Relaxed structures: Pt4SSe6Te

In Pt4SSe6Te, every Pt atom was replaced by Ge, Zr or Sn. Each began in the structure of Pt4SSe6Te, and the atoms and the lattice relaxed within its symmetry.

Pt4SSe6Te (P3m1), relaxed in rVV10:
{"group": "P3m1", "cell": {"a": 3.841, "c": 20.63}, "sites": [["Pt", "1a", 0, 0, 0.0017], ["Pt", "1a", 0, 0, 0.2373], ["Pt", "1a", 0, 0, 0.5061], ["Pt", "1a", 0, 0, 0.7544], ["S", "1b", "1/3", "2/3", 0.0584], ["Se", "1b", "1/3", "2/3", 0.5699], ["Se", "1b", "1/3", "2/3", 0.818], ["Se", "1c", "2/3", "1/3", 0.1717], ["Se", "1c", "2/3", "1/3", 0.4426], ["Se", "1c", "2/3", "1/3", 0.6908], ["Se", "1c", "2/3", "1/3", 0.9393], ["Te", "1b", "1/3", "2/3", 0.3097]]}

Pt4SSe6Te (P3m1), relaxed in HSE06+D3(BJ) (doubtful: it relaxed to a cell whose proportions differ from the given one's by over 8%):
{"group": "P3m1", "cell": {"a": 3.735, "c": 19.071}, "sites": [["Pt", "1a", 0, 0, 0.0017], ["Pt", "1a", 0, 0, 0.2387], ["Pt", "1a", 0, 0, 0.5051], ["Pt", "1a", 0, 0, 0.7539], ["S", "1b", "1/3", "2/3", 0.0605], ["Se", "1b", "1/3", "2/3", 0.5713], ["Se", "1b", "1/3", "2/3", 0.8197], ["Se", "1c", "2/3", "1/3", 0.1707], ["Se", "1c", "2/3", "1/3", 0.4394], ["Se", "1c", "2/3", "1/3", 0.6881], ["Se", "1c", "2/3", "1/3", 0.9371], ["Te", "1b", "1/3", "2/3", 0.3137]]}

Ge4SSe6Te (P3m1), relaxed in rVV10:
{"group": "P3m1", "cell": {"a": 3.663, "c": 24.765}, "sites": [["Ge", "1a", 0, 0, 0.2278], ["Ge", "1a", 0, 0, 0.5082], ["Ge", "1a", 0, 0, 0.7534], ["Ge", "1a", 0, 0, 0.9998], ["S", "1b", "1/3", "2/3", 0.0564], ["Se", "1b", "1/3", "2/3", 0.5704], ["Se", "1b", "1/3", "2/3", 0.816], ["Se", "1c", "2/3", "1/3", 0.1686], ["Se", "1c", "2/3", "1/3", 0.4444], ["Se", "1c", "2/3", "1/3", 0.6907], ["Se", "1c", "2/3", "1/3", 0.938], ["Te", "1b", "1/3", "2/3", 0.3263]]}

Ge4SSe6Te (P3m1), relaxed in HSE06+D3(BJ):
{"group": "P3m1", "cell": {"a": 3.541, "c": 23.847}, "sites": [["Ge", "1a", 0, 0, 0.0017], ["Ge", "1a", 0, 0, 0.2362], ["Ge", "1a", 0, 0, 0.5051], ["Ge", "1a", 0, 0, 0.7529], ["S", "1b", "1/3", "2/3", 0.058], ["Se", "1b", "1/3", "2/3", 0.5669], ["Se", "1b", "1/3", "2/3", 0.815], ["Se", "1c", "2/3", "1/3", 0.1752], ["Se", "1c", "2/3", "1/3", 0.4423], ["Se", "1c", "2/3", "1/3", 0.6908], ["Se", "1c", "2/3", "1/3", 0.9401], ["Te", "1b", "1/3", "2/3", 0.3157]]}

Zr4SSe6Te (P3m1), relaxed in r2SCAN+D3(BJ):
{"group": "P3m1", "cell": {"a": 3.792, "c": 24.866}, "sites": [["S", "1b", "1/3", "2/3", 0.0565], ["Se", "1b", "1/3", "2/3", 0.5678], ["Se", "1b", "1/3", "2/3", 0.8157], ["Se", "1c", "2/3", "1/3", 0.1774], ["Se", "1c", "2/3", "1/3", 0.4419], ["Se", "1c", "2/3", "1/3", 0.6899], ["Se", "1c", "2/3", "1/3", 0.938], ["Te", "1b", "1/3", "2/3", 0.3146], ["Zr", "1a", 0, 0, 0.0019], ["Zr", "1a", 0, 0, 0.2383], ["Zr", "1a", 0, 0, 0.505], ["Zr", "1a", 0, 0, 0.7529]]}

Zr4SSe6Te (P3m1), relaxed in rVV10:
{"group": "P3m1", "cell": {"a": 3.824, "c": 24.911}, "sites": [["S", "1b", "1/3", "2/3", 0.0572], ["Se", "1b", "1/3", "2/3", 0.5693], ["Se", "1b", "1/3", "2/3", 0.8171], ["Se", "1c", "2/3", "1/3", 0.1759], ["Se", "1c", "2/3", "1/3", 0.4409], ["Se", "1c", "2/3", "1/3", 0.6889], ["Se", "1c", "2/3", "1/3", 0.9368], ["Te", "1b", "1/3", "2/3", 0.3157], ["Zr", "1a", 0, 0, 0.0021], ["Zr", "1a", 0, 0, 0.2378], ["Zr", "1a", 0, 0, 0.5052], ["Zr", "1a", 0, 0, 0.753]]}

Zr4SSe6Te (P3m1), relaxed in HSE06+D3(BJ):
{"group": "P3m1", "cell": {"a": 3.725, "c": 23.91}, "sites": [["S", "1b", "1/3", "2/3", 0.0594], ["Se", "1b", "1/3", "2/3", 0.5701], ["Se", "1b", "1/3", "2/3", 0.8184], ["Se", "1c", "2/3", "1/3", 0.1754], ["Se", "1c", "2/3", "1/3", 0.4382], ["Se", "1c", "2/3", "1/3", 0.6866], ["Se", "1c", "2/3", "1/3", 0.9352], ["Te", "1b", "1/3", "2/3", 0.3184], ["Zr", "1a", 0, 0, 0.002], ["Zr", "1a", 0, 0, 0.2393], ["Zr", "1a", 0, 0, 0.5043], ["Zr", "1a", 0, 0, 0.7525]]}

Sn4SSe6Te (P3m1), relaxed in rVV10:
{"group": "P3m1", "cell": {"a": 3.934, "c": 24.476}, "sites": [["S", "1b", "1/3", "2/3", 0.0599], ["Se", "1b", "1/3", "2/3", 0.5728], ["Se", "1b", "1/3", "2/3", 0.8198], ["Se", "1c", "2/3", "1/3", 0.1705], ["Se", "1c", "2/3", "1/3", 0.4406], ["Se", "1c", "2/3", "1/3", 0.6881], ["Se", "1c", "2/3", "1/3", 0.9353], ["Sn", "1a", 0, 0, 0.0006], ["Sn", "1a", 0, 0, 0.236], ["Sn", "1a", 0, 0, 0.5071], ["Sn", "1a", 0, 0, 0.7539], ["Te", "1b", "1/3", "2/3", 0.3157]]}

Sn4SSe6Te (P3m1), relaxed in HSE06+D3(BJ):
{"group": "P3m1", "cell": {"a": 3.793, "c": 23.974}, "sites": [["S", "1b", "1/3", "2/3", 0.0599], ["Se", "1b", "1/3", "2/3", 0.5698], ["Se", "1b", "1/3", "2/3", 0.8181], ["Se", "1c", "2/3", "1/3", 0.174], ["Se", "1c", "2/3", "1/3", 0.4394], ["Se", "1c", "2/3", "1/3", 0.688], ["Se", "1c", "2/3", "1/3", 0.9368], ["Sn", "1a", 0, 0, 0.0015], ["Sn", "1a", 0, 0, 0.2392], ["Sn", "1a", 0, 0, 0.5048], ["Sn", "1a", 0, 0, 0.753], ["Te", "1b", "1/3", "2/3", 0.3155]]}

Ge4SSe6Te (P3m1), held on the lattice of Pt4SSe6Te, relaxed in r2SCAN+D3(BJ):
{"group": "P3m1", "cell": {"a": 3.747, "c": 20.861}, "sites": [["Ge", "1a", 0, 0, 0.0036], ["Ge", "1a", 0, 0, 0.2352], ["Ge", "1a", 0, 0, 0.5052], ["Ge", "1a", 0, 0, 0.7541], ["S", "1b", "1/3", "2/3", 0.0656], ["Se", "1b", "1/3", "2/3", 0.5732], ["Se", "1b", "1/3", "2/3", 0.8223], ["Se", "1c", "2/3", "1/3", 0.1665], ["Se", "1c", "2/3", "1/3", 0.4353], ["Se", "1c", "2/3", "1/3", 0.6857], ["Se", "1c", "2/3", "1/3", 0.9366], ["Te", "1b", "1/3", "2/3", 0.3167]]}

Ge4SSe6Te (P3m1), held on the lattice of Pt4SSe6Te, relaxed in rVV10:
{"group": "P3m1", "cell": {"a": 3.841, "c": 20.628}, "sites": [["Ge", "1a", 0, 0, 0.0015], ["Ge", "1a", 0, 0, 0.2348], ["Ge", "1a", 0, 0, 0.5069], ["Ge", "1a", 0, 0, 0.7546], ["S", "1b", "1/3", "2/3", 0.0677], ["Se", "1b", "1/3", "2/3", 0.5785], ["Se", "1b", "1/3", "2/3", 0.8271], ["Se", "1c", "2/3", "1/3", 0.1635], ["Se", "1c", "2/3", "1/3", 0.4296], ["Se", "1c", "2/3", "1/3", 0.6819], ["Se", "1c", "2/3", "1/3", 0.93], ["Te", "1b", "1/3", "2/3", 0.3239]]}

Ge4SSe6Te (P3m1), held on the lattice of Pt4SSe6Te, relaxed in HSE06+D3(BJ) (doubtful: it relaxed to a cell whose proportions differ from the given one's by over 8%):
{"group": "P3m1", "cell": {"a": 3.735, "c": 19.073}, "sites": [["Ge", "1a", 0, 0, 0.0035], ["Ge", "1a", 0, 0, 0.2348], ["Ge", "1a", 0, 0, 0.5058], ["Ge", "1a", 0, 0, 0.7546], ["S", "1b", "1/3", "2/3", 0.0695], ["Se", "1b", "1/3", "2/3", 0.5777], ["Se", "1b", "1/3", "2/3", 0.8269], ["Se", "1c", "2/3", "1/3", 0.1623], ["Se", "1c", "2/3", "1/3", 0.43], ["Se", "1c", "2/3", "1/3", 0.6816], ["Se", "1c", "2/3", "1/3", 0.9325], ["Te", "1b", "1/3", "2/3", 0.3207]]}
